ZrFeGe2 (Immm)

The starting structure is that of ZrMnSi2 (Immm), with Mn replaced by Fe, and Si replaced by Ge.

Method
VASP relaxed the atoms and the lattice in PBE, with PBE PAW potentials (Fe_pv, Ge_d, Zr_sv), a 520 eV cutoff, Gaussian smearing of 0.1 eV and 5×5×5 k-points along the computed cell's own vectors. The spins are collinear and spin–orbit coupling is left out, so no moment has an orbital part. An atom's moment is the part within a sphere round it, so the atoms' moments needn't add up to the cell's. In a test, such moments on V to Ni lay typically 0.2 to 0.4 μB from measured ordered moments. In a test, a search of spin orders like the one below ended with antiparallel spins for three in four known antiferromagnets, and with parallel ones for seven in eight ferromagnets.

Computing times, on virtual CPUs of a shared server
Method | k-points | Work | Runs | Total CPU time
PBE (VASP) | 5×5×5 | 1 cell of 24 atoms, relaxed | 5 | 12 h
A total includes any relaxation, mostly from another method's geometry, and further runs for band edges, spin states, other properties or references, whose cells and meshes can differ.

The PBE formation energy is against the pure elements, each relaxed by the same method, and has no fitted corrections. In a test on known compounds, such values lay typically 0.05 eV per atom from measured enthalpies, and over 0.18 in one case of ten. It doesn't show whether the crystal is stable against other compounds.

Structure
The crystal is orthorhombic, Immm (No. 71), with a = 5.292 Å, b = 8.020 Å, c = 17.738 Å. These and the sites are of the conventional cell, and the computed one has 24 atoms.

Element | Site | Position | Spin moment in PBE (μB)
Fe | 8k | 1/4, 1/4, 1/4 | 1.47
Fe | 4h | 1/2, 0.2473, 0 | 1.12
Ge | 4e | 0.2379, 0, 0 | −0.02
Ge | 4f | 0.2433, 1/2, 0 | −0.01
Ge | 4i | 0, 0, 0.2019 | −0.03
Ge | 4j | 0, 1/2, 0.2061 | −0.04
Ge | 8l | 0, 0.3448, 0.3629 | −0.04
Zr | 8l | 0, 0.2560, 0.0950 | 0.06
Zr | 4i | 0, 0, 0.3588 | −0.02

Results
Net spin moment of the 24-atom cell: PBE gives 7.84 μB
Formation energy: PBE gives −0.517 eV/atom
Volume: PBE gives 15.68 Å³ per atom

In PBE the state given has parallel spins, and no gap or one of under 0.1 eV. Its spins started with sizes of 3 μB on Fe. The crystal was first relaxed from a start with parallel spins, and two other patterns of signs were then tried at that geometry. The first state is the one given. The nearest other had antiparallel spins that don't cancel, with a net moment of 2.52 μB for this cell, and lay 3 meV per atom of Fe above it. So small a difference leaves the true order open. The relaxation kept the symmetry of the atoms and their starting spins. Any distortions of under 0.02 Å were then averaged out.